CdGeO2 (P4/nmm)

CdGeO2 was built from CdSnO2 (P4/nmm; itself made from SnO by substitution) by replacing Sn by Ge.

Structure relaxed by r2SCAN+rVV10 in the program VASP. Also run on that structure: the hybrid HSEsol (VASP). Relaxed separately: rev-vdW-DF2 (VASP).

Computing times, on virtual CPUs of a shared Intel Xeon server
Method | k-points | One run
r2SCAN+rVV10 (VASP) | 9×9×5 | 3.7 min on 6 CPUs
rev-vdW-DF2 (VASP) | 9×9×5 | 2.4 min on 1 CPU
r2SCAN+rVV10 (VASP, second run) | 9×9×5 | 7.6 min on 1 CPU
HSEsol (VASP) | 5×5×3 | 4.7 min on 16 CPUs
One run is the wall time to compute the 8-atom cell from scratch, at fixed geometry with those k-points, plus any analysis of its bands, orbitals and charges, which differs between methods.

A machine-learned potential finds that this structure, once disturbed, distorts and gains at least 359 meV per atom. In a related crystal, the harmonic-mean hole mass still moved on a denser k-mesh.

The crystal is tetragonal (P4/nmm). Its primitive cell in fractional coordinates:
a, b, c = 3.905, 3.905, 7.493 Å; α, β, γ = 90°, 90°, 90°
O 0.5 0.5 0.7748
O 0 0 0.7748
O 0.5 0.5 0.2252
O 0 0 0.2252
Cd 0 0.5 0.9068
Cd 0.5 0 0.0932
Ge 0 0.5 0.348
Ge 0.5 0 0.652

Cd has 4 O at 2.19 Å; Ge has 4 O at 2.16 Å.

Property | r2SCAN+rVV10 | HSEsol | rev-vdW-DF2
Band gap (eV) | 1.57 | 2.06 | 1.32
Formation energy (eV/atom) | −0.944 | n/a | −0.950
Volume per atom (Å³) | 14.28 | n/a | 14.84
Harmonic-mean electron mass (m_e) | 0.567 | n/a | 0.556
Harmonic-mean hole mass (m_e) | 1.60 | n/a | n/a

In r2SCAN+rVV10 the gap is indirect; the valence edge is mainly O p and Ge s; the conduction edge is mainly Ge p.